Relaxed structures: ZrMoN2

In ZrMoN2 at 7.5 GPa, every Zr atom was replaced by Ti or Hf. Each began in the structure of ZrMoN2, and the atoms and the lattice relaxed at 7.5 GPa within its symmetry.

TiMoN2 (P-3m1), at 7.5 GPa, relaxed in PBEsol (VASP):
{"group": "P-3m1", "cell": {"a": 2.81, "c": 5.501}, "sites": [["Mo", "1b", 0, 0, 0.5], ["N", "2d", "1/3", "2/3", 0.7582], ["Ti", "1a", 0, 0, 0]]}

HfMoN2 (P-3m1), at 7.5 GPa, relaxed in PBEsol (VASP):
{"group": "P-3m1", "cell": {"a": 2.899, "c": 5.728}, "sites": [["Hf", "1a", 0, 0, 0], ["Mo", "1b", 0, 0, 0.5], ["N", "2d", "1/3", "2/3", 0.7429]]}
